Relaxed structures from a DFT study of Cu on C's site in C (Fd-3m)

They can include metastable forms and reference structures, such as a clean host or a free molecule. Learned potentials proposed many of the starting structures, and made any amorphous part.

A periodic cell (C279Cu, charge -2, atomic moments summing to 0.8 μB), relaxed in r2SCAN:
280
Lattice="0 -7.1195 10.6792 -7.1195 -10.6792 0 10.6792 0 -7.1195" pbc="T T T"
Cu 4.02 -10.228 -6.669
C 9.32 -1.342 -6.699
C 4.887 -7.578 -5.793
C 6.673 -5.786 -5.786
C 8.453 -4.003 -5.784
C 8.447 -0.443 -5.784
C 2.956 -9.242 -5.641
C 2.183 -10.214 -4.857
C 3.976 -8.448 -4.875
C 5.778 -6.683 -4.901
C 7.563 -4.895 -4.896
C 5.782 -3.117 -4.895
C 9.349 -3.107 -4.899
C 7.562 -1.333 -4.898
C 3.113 -11.122 -3.999
C 1.297 -9.35 -3.968
C 4.893 -9.35 -4.002
C 6.67 -7.569 -4.009
C 3.114 -7.545 -3.981
C 4.892 -5.785 -4.005
C 6.674 -4.004 -4.006
C 4.893 -2.227 -4.004
C 8.456 -2.221 -4.007
C 6.671 -0.447 -4.002
C 2.226 -12.011 -3.113
C 0.423 -10.232 -3.093
C 4.002 -10.233 -3.114
C 2.214 -8.451 -3.103
C 5.779 -8.458 -3.116
C 0.444 -6.672 -3.113
C 3.997 -6.662 -3.103
C 7.561 -6.677 -3.119
C 2.223 -4.891 -3.11
C 5.782 -4.894 -3.117
C 4.002 -3.113 -3.112
C 7.566 -3.113 -3.118
C 5.785 -1.336 -3.114
C 3.113 -12.906 -2.222
C -2.221 -11.125 -2.226
C 1.33 -11.125 -2.219
C 4.894 -11.122 -2.224
C -0.457 -9.345 -2.212
C 3.11 -9.343 -2.222
C 1.331 -7.561 -2.217
C 4.888 -7.562 -2.226
C -0.443 -5.781 -2.223
C 3.114 -5.775 -2.216
C 6.671 -5.785 -2.229
C 1.336 -4 -2.222
C 4.894 -4.003 -2.224
C 8.454 -4.004 -2.228
C 3.113 -2.22 -2.221
C 6.676 -2.226 -2.226
C 2.225 -13.795 -1.336
C 0.445 -12.016 -1.332
C 4.005 -12.01 -1.338
C -1.34 -10.234 -1.327
C 2.222 -10.234 -1.332
C 5.783 -10.233 -1.335
C 0.441 -8.452 -1.328
C 4 -8.454 -1.335
C 7.56 -8.455 -1.339
C -3.103 -8.45 -1.341
C -1.331 -6.67 -1.334
C 2.222 -6.67 -1.33
C 5.775 -6.675 -1.342
C 0.446 -4.89 -1.332
C 4.002 -4.889 -1.329
C 7.564 -4.896 -1.34
C 2.221 -3.104 -1.327
C 5.787 -3.115 -1.335
C 4.006 -1.332 -1.33
C 4.893 -12.896 -0.454
C 6.661 -7.563 -0.458
C 8.451 -5.786 -0.453
C 3.114 -14.684 -0.449
C 1.334 -12.907 -0.444
C -3.999 -11.12 -0.443
C -0.445 -11.126 -0.442
C 3.111 -11.125 -0.445
C -2.225 -9.343 -0.441
C 1.332 -9.343 -0.442
C 4.89 -9.344 -0.446
C -0.445 -7.561 -0.441
C 3.112 -7.563 -0.443
C -3.979 -7.542 -0.443
C -2.216 -5.774 -0.443
C 1.335 -5.78 -0.441
C 4.892 -5.784 -0.446
C -0.442 -3.997 -0.443
C 3.116 -4.001 -0.44
C 6.676 -4.007 -0.446
C 1.332 -2.209 -0.435
C 4.9 -2.227 -0.444
C 0.448 -13.798 0.447
C 4.008 -13.781 0.428
C -1.332 -12.016 0.448
C 2.223 -12.016 0.446
C 5.784 -12.011 0.441
C -3.114 -10.234 0.448
C 0.444 -10.234 0.447
C 4.001 -10.235 0.443
C -1.334 -8.453 0.448
C 2.223 -8.454 0.446
C 5.778 -8.456 0.44
C -4.872 -8.445 0.414
C -3.1 -6.66 0.441
C 0.445 -6.671 0.448
C 4.003 -6.674 0.445
C 7.544 -6.68 0.422
C -1.329 -4.887 0.445
C 2.225 -4.891 0.449
C 5.788 -4.9 0.444
C 9.347 -4.899 0.441
C 0.447 -3.104 0.447
C 4.022 -3.127 0.452
C 2.251 -1.346 0.479
C 1.337 -14.69 1.335
C -3.975 -12.927 1.335
C -0.443 -12.907 1.336
C 3.114 -12.906 1.332
C -2.22 -11.125 1.338
C 1.334 -11.125 1.335
C 4.891 -11.126 1.333
C -4.001 -9.349 1.336
C -0.444 -9.343 1.337
C 3.113 -9.345 1.335
C 6.666 -9.347 1.331
C -2.222 -7.561 1.336
C 1.335 -7.563 1.336
C 4.892 -7.565 1.333
C 8.418 -7.56 1.298
C -0.444 -5.781 1.337
C 3.115 -5.784 1.336
C 6.672 -5.789 1.329
C 10.234 -5.788 1.326
C 1.337 -4.001 1.339
C 4.904 -4.014 1.334
C -0.438 -2.212 1.332
C -5.633 -11.241 1.493
C 4.034 -15.562 2.194
C -1.331 -13.798 2.226
C 2.229 -13.803 2.228
C -3.101 -12.018 2.234
C 0.446 -12.016 2.225
C 4.002 -12.018 2.223
C -1.332 -10.234 2.227
C 2.224 -10.236 2.224
C 5.779 -10.239 2.222
C -3.115 -8.457 2.223
C 0.446 -8.454 2.226
C 4.003 -8.456 2.224
C 7.552 -8.459 2.215
C -1.334 -6.673 2.225
C 2.225 -6.675 2.225
C 5.783 -6.678 2.223
C 9.306 -6.695 2.186
C 0.447 -4.893 2.226
C 4.008 -4.898 2.226
C 7.564 -4.9 2.225
C 2.232 -3.122 2.233
C -6.644 -12.028 2.254
C -4.857 -10.26 2.265
C 1.329 -16.468 3.111
C -0.446 -14.685 3.113
C 3.119 -14.698 3.117
C -5.787 -12.929 3.145
C -2.218 -12.905 3.117
C 1.334 -12.906 3.114
C 4.891 -12.91 3.113
C -0.443 -11.124 3.115
C 3.113 -11.127 3.113
C 6.665 -11.133 3.114
C 8.428 -9.365 3.117
C -2.22 -9.343 3.119
C 1.335 -9.345 3.115
C 4.892 -9.347 3.113
C -0.443 -7.563 3.116
C 3.115 -7.565 3.114
C 6.67 -7.568 3.111
C -2.227 -5.785 3.114
C 1.336 -5.784 3.116
C 4.895 -5.787 3.113
C -0.444 -4.005 3.116
C 3.118 -4.009 3.117
C -3.967 -11.119 3.153
C -1.335 -15.575 4.003
C 2.197 -15.566 4.029
C -3.112 -13.794 4.006
C 0.431 -13.783 4.007
C 4.001 -13.805 4.003
C -4.886 -12.018 4.018
C -1.334 -12.011 4.009
C 2.224 -12.017 4.003
C 5.778 -12.021 4.003
C -3.094 -10.236 4.026
C 0.446 -10.236 4.005
C 4.003 -10.238 4.003
C 7.549 -10.247 4.001
C -1.333 -8.454 4.004
C 2.226 -8.456 4.003
C 5.782 -8.458 4.002
C 0.447 -6.675 4.004
C 4.007 -6.677 4.004
C 7.562 -6.676 4.001
C -1.335 -4.895 4.002
C 2.228 -4.899 4.007
C 0.449 -3.13 4.021
C -0.445 -16.465 4.891
C -2.223 -14.684 4.892
C 1.307 -14.663 4.891
C -4.001 -12.905 4.9
C -0.451 -12.899 4.893
C 3.113 -12.907 4.894
C -2.214 -11.121 4.906
C 1.336 -11.126 4.894
C 4.892 -11.127 4.894
C -4.005 -9.343 4.897
C -0.442 -9.344 4.895
C 3.116 -9.347 4.893
C 6.669 -9.348 4.894
C -2.227 -7.565 4.892
C 1.337 -7.566 4.893
C 4.895 -7.568 4.892
C -0.445 -5.786 4.892
C 3.118 -5.787 4.893
C 1.335 -4.014 4.903
C -3.11 -15.574 5.779
C 0.433 -15.57 5.791
C -4.891 -13.795 5.784
C -1.337 -13.792 5.786
C 2.219 -13.789 5.788
C -3.111 -12.014 5.789
C 0.444 -12.016 5.783
C 4.002 -12.016 5.784
C -1.329 -10.236 5.788
C 2.225 -10.236 5.783
C 0.447 -8.456 5.783
C 4.005 -8.457 5.782
C -1.336 -6.676 5.78
C 2.228 -6.677 5.783
C 5.79 -6.675 5.778
C 0.447 -4.901 5.786
C -2.212 -16.466 6.662
C -4.001 -14.684 6.669
C -0.449 -14.681 6.677
C -2.225 -12.904 6.677
C 1.334 -12.9 6.677
C -4.005 -11.122 6.674
C -0.441 -11.129 6.671
C 3.114 -11.124 6.676
C -2.226 -9.345 6.67
C 1.337 -9.346 6.672
C -0.446 -7.566 6.669
C 3.12 -7.566 6.67
C 1.337 -5.787 6.672
C -3.092 -17.351 7.543
C -4.885 -15.571 7.551
C -1.334 -15.571 7.565
C -3.114 -13.794 7.564
C -1.334 -12.015 7.564
C -3.116 -10.234 7.562
C 0.444 -10.244 7.554
C -1.342 -8.457 7.553
C 2.224 -8.452 7.563
C 0.446 -6.677 7.561
C -3.966 -16.47 8.417
C -5.788 -14.661 8.424
C -0.442 -9.362 8.432
C 1.338 -7.56 8.449
C -2.22 -14.681 8.455
C -4.005 -12.901 8.452
C -2.225 -11.125 8.453
C -4.855 -17.329 9.304
C -4.891 -13.788 9.337
C -3.115 -12.013 9.342
C -1.339 -10.237 9.34
C 0.421 -8.459 9.324
C -5.635 -16.351 10.073
C -0.594 -7.661 10.092

A periodic cell (C279Cu, atomic moments summing to 2.4 μB), relaxed in r2SCAN:
280
Lattice="0 -7.1195 10.6792 -7.1195 -10.6792 0 10.6792 0 -7.1195" pbc="T T T"
Cu 4.006 -10.234 -6.675
C 9.317 -1.362 -6.688
C 4.892 -7.557 -5.786
C 6.676 -5.782 -5.784
C 8.453 -4.006 -5.784
C 8.448 -0.444 -5.787
C 2.973 -9.203 -5.643
C 2.198 -10.221 -4.868
C 3.991 -8.426 -4.868
C 5.783 -6.672 -4.895
C 7.564 -4.894 -4.894
C 5.783 -3.114 -4.894
C 9.345 -3.116 -4.895
C 7.563 -1.335 -4.895
C 3.116 -11.122 -3.998
C 1.308 -9.342 -3.977
C 4.892 -9.345 -3.999
C 6.673 -7.565 -4.006
C 3.112 -7.536 -3.977
C 4.894 -5.78 -4.003
C 6.675 -4.003 -4.005
C 4.894 -2.225 -4.004
C 8.456 -2.224 -4.006
C 6.673 -0.445 -4.003
C 2.225 -12.013 -3.113
C 0.432 -10.232 -3.101
C 4.004 -10.233 -3.112
C 5.782 -8.454 -3.115
C 2.219 -8.448 -3.103
C 0.445 -6.672 -3.113
C 4.002 -6.66 -3.102
C 7.563 -6.675 -3.116
C 2.225 -4.891 -3.111
C 5.785 -4.892 -3.115
C 4.005 -3.113 -3.113
C 7.565 -3.114 -3.116
C 5.785 -1.336 -3.114
C 3.115 -12.906 -2.223
C -2.222 -11.124 -2.226
C 1.332 -11.124 -2.221
C 4.895 -11.123 -2.224
C -0.451 -9.343 -2.216
C 3.112 -9.342 -2.221
C 1.332 -7.56 -2.218
C 4.891 -7.561 -2.224
C -0.444 -5.783 -2.224
C 3.115 -5.776 -2.216
C 6.673 -5.784 -2.227
C 1.335 -4.005 -2.225
C 4.895 -4.003 -2.223
C 8.454 -4.004 -2.227
C 3.115 -2.223 -2.223
C 6.676 -2.224 -2.225
C 2.224 -13.794 -1.335
C 0.446 -12.015 -1.333
C 4.005 -12.011 -1.338
C -1.337 -10.234 -1.331
C 2.223 -10.233 -1.333
C 5.784 -10.233 -1.335
C 0.443 -8.453 -1.33
C 4.003 -8.453 -1.334
C 7.561 -8.455 -1.338
C -3.104 -8.449 -1.339
C -1.331 -6.671 -1.334
C 2.224 -6.671 -1.33
C 5.78 -6.674 -1.339
C 0.446 -4.895 -1.334
C 4.005 -4.891 -1.33
C 7.565 -4.895 -1.338
C 2.225 -3.115 -1.332
C 5.787 -3.114 -1.335
C 4.007 -1.334 -1.333
C 4.895 -12.897 -0.453
C 6.666 -7.564 -0.453
C 3.115 -14.683 -0.448
C 1.335 -12.905 -0.444
C -3.998 -11.122 -0.442
C -0.444 -11.124 -0.443
C 3.114 -11.123 -0.446
C -2.223 -9.342 -0.443
C 1.334 -9.343 -0.443
C 4.892 -9.344 -0.446
C -0.444 -7.562 -0.442
C 3.113 -7.563 -0.443
C -3.978 -7.536 -0.447
C -2.218 -5.777 -0.445
C 1.335 -5.783 -0.442
C 4.895 -5.785 -0.445
C 8.452 -5.785 -0.45
C -0.444 -4.006 -0.445
C 3.118 -4.005 -0.441
C 6.676 -4.006 -0.446
C 1.334 -2.23 -0.442
C 4.899 -2.227 -0.444
C 0.447 -13.796 0.445
C 4.006 -13.781 0.431
C -1.332 -12.015 0.446
C 2.224 -12.013 0.445
C 5.784 -12.011 0.442
C -3.111 -10.234 0.447
C 0.445 -10.234 0.446
C 4.003 -10.234 0.444
C -1.333 -8.453 0.447
C 2.224 -8.454 0.446
C 5.78 -8.456 0.442
C -4.868 -8.427 0.432
C -3.101 -6.661 0.444
C 0.446 -6.674 0.447
C 4.005 -6.675 0.445
C 7.552 -6.678 0.43
C -1.331 -4.892 0.445
C 2.227 -4.896 0.448
C 5.789 -4.899 0.445
C 9.345 -4.896 0.443
C 0.447 -3.117 0.446
C 4.02 -3.127 0.448
C 2.253 -1.361 0.46
C 1.337 -14.686 1.335
C -3.976 -12.931 1.338
C -0.443 -12.905 1.336
C 3.114 -12.901 1.332
C -2.22 -11.125 1.337
C 1.335 -11.123 1.335
C 4.892 -11.124 1.333
C -3.999 -9.346 1.334
C -0.444 -9.343 1.336
C 3.114 -9.344 1.335
C 6.668 -9.347 1.331
C -2.222 -7.561 1.336
C 1.335 -7.564 1.336
C 4.893 -7.566 1.334
C 8.427 -7.568 1.307
C -0.444 -5.784 1.336
C 3.116 -5.786 1.336
C 6.674 -5.788 1.332
C 10.236 -5.787 1.328
C 1.337 -4.008 1.338
C 4.903 -4.013 1.335
C -0.443 -2.231 1.334
C -5.642 -11.266 1.477
C 4.018 -15.547 2.197
C -1.331 -13.798 2.225
C 2.225 -13.793 2.225
C -3.103 -12.019 2.23
C 0.446 -12.013 2.224
C 4.003 -12.013 2.223
C -1.333 -10.234 2.226
C 2.225 -10.234 2.225
C 5.78 -10.237 2.223
C -3.114 -8.454 2.224
C 0.446 -8.454 2.225
C 4.004 -8.455 2.225
C 7.553 -8.461 2.219
C -1.333 -6.674 2.226
C 2.225 -6.676 2.226
C 5.784 -6.677 2.223
C 9.318 -6.689 2.197
C 0.446 -4.897 2.227
C 4.008 -4.899 2.226
C 7.565 -4.897 2.224
C 2.232 -3.126 2.231
C -6.661 -12.041 2.252
C -4.868 -10.247 2.252
C 1.33 -16.467 3.115
C -0.445 -14.684 3.114
C 3.116 -14.678 3.116
C -5.782 -12.932 3.142
C -2.218 -12.907 3.117
C 1.333 -12.901 3.114
C 4.893 -12.902 3.113
C -3.977 -11.126 3.142
C -0.444 -11.123 3.115
C 3.114 -11.123 3.114
C 6.666 -11.131 3.114
C 8.427 -9.372 3.112
C -2.222 -9.344 3.117
C 1.335 -9.344 3.115
C 4.893 -9.346 3.114
C -0.444 -7.564 3.115
C 3.115 -7.565 3.115
C 6.671 -7.567 3.113
C -2.226 -5.785 3.115
C 1.336 -5.786 3.116
C 4.896 -5.787 3.115
C -0.445 -4.008 3.118
C 3.119 -4.012 3.118
C -1.334 -15.575 4.004
C 2.198 -15.547 4.017
C -3.112 -13.796 4.005
C 0.433 -13.782 4.005
C 4.003 -13.79 4.005
C -4.889 -12.019 4.015
C -1.335 -12.012 4.007
C 2.224 -12.012 4.004
C 5.781 -12.016 4.004
C -3.103 -10.235 4.017
C 0.446 -10.234 4.004
C 4.004 -10.235 4.004
C 7.551 -10.248 4.003
C -1.333 -8.454 4.004
C 2.225 -8.455 4.004
C 5.783 -8.457 4.004
C 0.446 -6.676 4.005
C 4.006 -6.677 4.005
C 7.562 -6.676 4.003
C -1.335 -4.897 4.005
C 2.227 -4.899 4.007
C 0.447 -3.129 4.018
C -0.446 -16.463 4.894
C -2.223 -14.685 4.894
C 1.309 -14.657 4.897
C -4.001 -12.906 4.899
C -0.45 -12.899 4.893
C 3.113 -12.899 4.896
C -2.219 -11.123 4.9
C 1.335 -11.123 4.894
C 4.893 -11.124 4.895
C -4.005 -9.344 4.895
C -0.444 -9.344 4.894
C 3.115 -9.345 4.894
C 6.671 -9.347 4.894
C -2.226 -7.565 4.892
C 1.336 -7.565 4.894
C 4.896 -7.566 4.894
C -0.445 -5.786 4.894
C 3.117 -5.787 4.894
C 1.336 -4.013 4.901
C -3.111 -15.575 5.781
C 0.435 -15.569 5.789
C -4.893 -13.795 5.784
C -1.337 -13.792 5.785
C 2.22 -13.783 5.79
C -3.112 -12.014 5.787
C 0.443 -12.014 5.782
C 4.004 -12.011 5.786
C -1.332 -10.236 5.785
C 2.226 -10.234 5.783
C 0.446 -8.456 5.783
C 4.005 -8.455 5.783
C -1.336 -6.676 5.782
C 2.227 -6.676 5.783
C 5.788 -6.675 5.781
C 0.446 -4.899 5.787
C -2.217 -16.464 6.668
C -4.001 -14.683 6.67
C -0.449 -14.68 6.677
C -2.225 -12.905 6.675
C 1.333 -12.898 6.677
C -4.005 -11.123 6.673
C -0.444 -11.13 6.669
C 3.114 -11.122 6.676
C -2.228 -9.346 6.668
C 1.336 -9.346 6.671
C -0.446 -7.566 6.67
C 3.118 -7.565 6.672
C 1.337 -5.786 6.672
C -3.101 -17.353 7.551
C -4.889 -15.57 7.554
C -1.334 -15.572 7.565
C -3.114 -13.794 7.564
C -1.335 -12.017 7.562
C -3.116 -10.235 7.562
C 0.444 -10.246 7.553
C -1.34 -8.46 7.553
C 2.225 -8.454 7.564
C 0.445 -6.676 7.561
C -3.977 -16.462 8.427
C -5.783 -14.657 8.426
C -0.447 -9.371 8.427
C 1.334 -7.563 8.448
C -2.22 -14.68 8.453
C -4.003 -12.899 8.451
C -2.227 -11.128 8.451
C -4.867 -17.34 9.318
C -4.89 -13.784 9.338
C -3.115 -12.014 9.342
C -1.34 -10.245 9.339
C 0.432 -8.481 9.318
C -5.642 -16.321 10.092
C -0.587 -7.706 10.093

A periodic cell (C279Cu, charge +2, atomic moments summing to 0.8 μB), relaxed in r2SCAN:
280
Lattice="0 -7.1195 10.6792 -7.1195 -10.6792 0 10.6792 0 -7.1195" pbc="T T T"
Cu 4 -10.163 -6.663
C 9.333 -1.342 -6.672
C 4.886 -7.562 -5.789
C 6.674 -5.784 -5.786
C 8.452 -4.007 -5.785
C 8.44 -0.439 -5.781
C 2.939 -9.211 -5.601
C 3.99 -8.433 -4.861
C 5.782 -6.676 -4.895
C 7.563 -4.896 -4.893
C 5.782 -3.116 -4.894
C 9.343 -3.117 -4.893
C 7.559 -1.337 -4.892
C 2.179 -10.223 -4.847
C 3.109 -11.12 -3.985
C 1.293 -9.336 -3.96
C 4.888 -9.345 -3.989
C 6.671 -7.566 -4.006
C 3.101 -7.536 -3.97
C 4.892 -5.782 -4.003
C 6.674 -4.004 -4.005
C 4.893 -2.226 -4.005
C 8.454 -2.224 -4.004
C 6.67 -0.445 -4.001
C 2.221 -12.015 -3.108
C 0.425 -10.234 -3.094
C 4 -10.233 -3.103
C 5.782 -8.453 -3.11
C 2.213 -8.447 -3.095
C 0.443 -6.672 -3.111
C 4.003 -6.662 -3.1
C 7.562 -6.675 -3.116
C 2.225 -4.892 -3.111
C 5.784 -4.894 -3.115
C 4.005 -3.116 -3.115
C 7.564 -3.116 -3.115
C 5.784 -1.339 -3.115
C 3.114 -12.905 -2.221
C -2.22 -11.125 -2.228
C 1.329 -11.124 -2.216
C 4.895 -11.124 -2.218
C -0.455 -9.342 -2.212
C 3.109 -9.341 -2.213
C 1.329 -7.558 -2.211
C 4.89 -7.562 -2.22
C -0.444 -5.782 -2.223
C 3.113 -5.777 -2.215
C 6.672 -5.785 -2.226
C 1.335 -4.005 -2.225
C 4.895 -4.005 -2.224
C 8.454 -4.005 -2.227
C 3.115 -2.224 -2.226
C 6.676 -2.226 -2.225
C 2.222 -13.795 -1.335
C 0.444 -12.017 -1.331
C 4.002 -12.012 -1.334
C -1.338 -10.236 -1.33
C 2.22 -10.234 -1.328
C 5.784 -10.233 -1.332
C -3.102 -8.45 -1.343
C 0.44 -8.453 -1.327
C 4.002 -8.453 -1.33
C 7.562 -8.454 -1.338
C -1.332 -6.671 -1.334
C 2.223 -6.67 -1.328
C 5.782 -6.673 -1.336
C 0.446 -4.894 -1.334
C 4.005 -4.891 -1.331
C 7.564 -4.895 -1.338
C 2.226 -3.115 -1.335
C 5.787 -3.116 -1.336
C 4.009 -1.337 -1.338
C 3.116 -14.683 -0.451
C 4.897 -12.898 -0.451
C -3.979 -7.542 -0.46
C 8.453 -5.785 -0.451
C 1.335 -12.906 -0.443
C -3.989 -11.12 -0.448
C -0.444 -11.125 -0.442
C 3.112 -11.124 -0.442
C -2.221 -9.343 -0.444
C 1.333 -9.343 -0.44
C 4.891 -9.344 -0.443
C -0.445 -7.562 -0.441
C 3.113 -7.563 -0.441
C 6.669 -7.566 -0.45
C -2.22 -5.779 -0.447
C 1.334 -5.783 -0.441
C 4.894 -5.784 -0.444
C -0.446 -4.007 -0.446
C 3.116 -4.004 -0.442
C 6.676 -4.007 -0.445
C 1.333 -2.233 -0.443
C 4.9 -2.227 -0.445
C 0.445 -13.797 0.445
C 4.004 -13.784 0.432
C -1.332 -12.017 0.445
C 2.223 -12.015 0.446
C 5.784 -12.011 0.443
C -3.11 -10.236 0.445
C 0.444 -10.235 0.447
C 4.002 -10.234 0.446
C -1.334 -8.454 0.447
C 2.224 -8.454 0.448
C 5.781 -8.454 0.444
C -4.877 -8.444 0.436
C -3.106 -6.666 0.446
C 0.444 -6.674 0.448
C 4.004 -6.674 0.446
C 7.557 -6.672 0.435
C -1.334 -4.893 0.446
C 2.225 -4.895 0.447
C 5.786 -4.897 0.444
C 9.344 -4.894 0.438
C 0.446 -3.118 0.445
C 4.013 -3.121 0.443
C 2.236 -1.344 0.445
C 1.337 -14.687 1.336
C -3.978 -12.929 1.349
C -0.442 -12.907 1.336
C 3.116 -12.903 1.334
C -2.218 -11.127 1.337
C 1.335 -11.124 1.336
C 4.893 -11.124 1.334
C -3.994 -9.348 1.331
C -0.444 -9.344 1.336
C 3.113 -9.344 1.336
C 6.667 -9.348 1.33
C -2.223 -7.563 1.334
C 1.335 -7.564 1.336
C 4.893 -7.565 1.335
C 8.432 -7.579 1.309
C -0.446 -5.785 1.336
C 3.115 -5.785 1.336
C 6.673 -5.787 1.334
C 10.239 -5.786 1.316
C 1.336 -4.009 1.338
C 4.9 -4.011 1.337
C -0.442 -2.234 1.334
C -5.655 -11.266 1.471
C 4.013 -15.559 2.195
C -1.333 -13.797 2.223
C 2.225 -13.796 2.224
C -6.678 -12.024 2.242
C -3.107 -12.018 2.229
C 0.446 -12.015 2.224
C 4.003 -12.014 2.224
C -4.887 -10.234 2.239
C -1.333 -10.235 2.226
C 2.224 -10.235 2.225
C 5.781 -10.236 2.224
C -3.114 -8.454 2.225
C 0.445 -8.455 2.225
C 4.003 -8.455 2.225
C 7.556 -8.458 2.22
C -1.335 -6.675 2.226
C 2.225 -6.676 2.225
C 5.782 -6.675 2.223
C 9.332 -6.672 2.208
C 0.445 -4.897 2.226
C 4.007 -4.897 2.225
C 7.562 -4.896 2.223
C 2.228 -3.122 2.229
C 1.325 -16.467 3.119
C -0.446 -14.684 3.116
C 3.12 -14.682 3.119
C -5.772 -12.929 3.142
C -2.216 -12.909 3.119
C 1.334 -12.904 3.116
C 4.894 -12.902 3.112
C -3.98 -11.139 3.141
C -0.443 -11.125 3.115
C 3.114 -11.125 3.114
C 6.669 -11.128 3.112
C 8.431 -9.366 3.101
C -2.222 -9.345 3.115
C 1.335 -9.345 3.114
C 4.892 -9.345 3.114
C -0.444 -7.565 3.114
C 3.114 -7.566 3.114
C 6.669 -7.566 3.113
C -2.226 -5.786 3.114
C 1.336 -5.786 3.114
C 4.894 -5.787 3.115
C -0.445 -4.008 3.115
C 3.12 -4.012 3.119
C -1.337 -15.574 4.003
C 2.197 -15.556 4.013
C -3.114 -13.794 4.004
C 0.434 -13.785 4.003
C 4.003 -13.792 4.005
C -4.892 -12.017 4.014
C -1.335 -12.012 4.005
C 2.224 -12.014 4.004
C 5.782 -12.016 4.005
C -3.109 -10.231 4.011
C 0.446 -10.236 4.003
C 4.004 -10.236 4.003
C 7.556 -10.242 4.008
C -1.334 -8.454 4.003
C 2.225 -8.456 4.003
C 5.782 -8.457 4.004
C 0.445 -6.676 4.003
C 4.005 -6.677 4.003
C 7.557 -6.675 4.005
C -1.337 -4.896 4.003
C 2.226 -4.898 4.005
C 0.441 -3.123 4.013
C -0.449 -16.462 4.895
C -2.223 -14.684 4.893
C 1.308 -14.66 4.909
C -3.999 -12.907 4.9
C -0.449 -12.901 4.895
C 3.112 -12.9 4.897
C -2.221 -11.126 4.898
C 1.335 -11.124 4.894
C 4.893 -11.124 4.894
C -4.006 -9.344 4.896
C -0.445 -9.346 4.891
C 3.115 -9.346 4.891
C 6.67 -9.346 4.895
C -2.227 -7.566 4.891
C 1.336 -7.566 4.89
C 4.894 -7.566 4.893
C -0.445 -5.786 4.89
C 3.117 -5.787 4.892
C 1.339 -4.01 4.897
C -3.111 -15.574 5.778
C 0.43 -15.568 5.794
C -4.894 -13.793 5.782
C -1.339 -13.791 5.784
C 2.218 -13.783 5.793
C -3.113 -12.013 5.787
C 0.443 -12.014 5.782
C 4.004 -12.013 5.786
C -1.333 -10.236 5.783
C 2.226 -10.236 5.781
C 0.446 -8.456 5.779
C 4.005 -8.458 5.78
C -1.337 -6.675 5.779
C 2.228 -6.677 5.779
C 5.786 -6.676 5.78
C 0.444 -4.897 5.781
C -2.215 -16.462 6.664
C -3.998 -14.681 6.664
C -0.452 -14.678 6.68
C -2.225 -12.904 6.675
C 1.331 -12.896 6.681
C -4.005 -11.123 6.673
C -0.446 -11.129 6.669
C 3.114 -11.123 6.675
C -2.229 -9.348 6.665
C 1.336 -9.347 6.667
C -0.446 -7.566 6.664
C 3.12 -7.566 6.666
C 1.339 -5.785 6.664
C -3.097 -17.355 7.545
C -4.885 -15.571 7.547
C -1.335 -15.572 7.565
C -3.114 -13.793 7.563
C -1.334 -12.015 7.562
C -3.115 -10.234 7.563
C 0.448 -10.242 7.554
C -1.338 -8.459 7.553
C 2.228 -8.457 7.556
C 0.447 -6.677 7.552
C -3.964 -16.458 8.412
C -5.77 -14.66 8.422
C -4.002 -12.898 8.449
C -2.228 -11.129 8.449
C -0.455 -9.37 8.425
C 1.339 -7.562 8.433
C -2.218 -14.678 8.451
C -4.855 -17.345 9.298
C -4.89 -13.785 9.337
C -3.115 -12.013 9.343
C -1.338 -10.241 9.34
C 0.445 -8.467 9.324
C -5.617 -16.34 10.052
C -0.567 -7.699 10.096
